TiV2MoN4 (Pmm2)

This crystal was derived from TiNb2MoN4 (Pmm2; itself made from NbN by substitution) by replacing Nb by V.

The geometry is from PBEsol (VASP, 520 eV cutoff) under symmetry constraints. Single-point runs followed with r2SCAN+rVV10 (VASP). Values from the machine-learned potential PET-OMat-S follow a separate relaxation.

Computing times, on virtual CPUs of a shared server
Method | k-points | One run
PBEsol (VASP) | 13×7×8 | 4.5 min on 1 CPU
r2SCAN+rVV10 (VASP) | 13×7×8 | 3.2 min on 4 CPUs
PET-OMat-S | n/a | under 1 s on 1 CPU
One run is the wall time to compute the 8-atom cell from scratch, at fixed geometry with those k-points, plus any analysis of its bands, orbitals and charges, which differs between methods.

The density of states is a broadened average over interpolated bands, and can be 20% or more from the value at the Fermi level itself.

Orthorhombic, Pmm2 (No. 25), with a = 2.810 Å, b = 5.223 Å, c = 4.858 Å
N 2g (0, 0.258, 0.000), 2h (1/2, 0.259, 0.499)
Ti 1c (1/2, 0, 0.833)
V 1d (1/2, 1/2, 0.165), 1b (0, 1/2, 0.670)
Mo 1a (0, 0, 0.336)

At 0 K, PET-OMat-S finds no imaginary vibration in a supercell of 64 atoms.

Method | Formation energy (eV/atom) | Volume per atom (Å³) | Bulk modulus (GPa) | Density of states at E_F (states/eV per atom)
PBEsol | −1.255 | 8.91 | n/a | 0.30
PET-OMat-S | −1.055 | 9.18 | 299 | n/a
r2SCAN+rVV10 | n/a | n/a | n/a | 0.23

It has no band gap in PBEsol, and the states at the Fermi level are mainly V d and Mo d.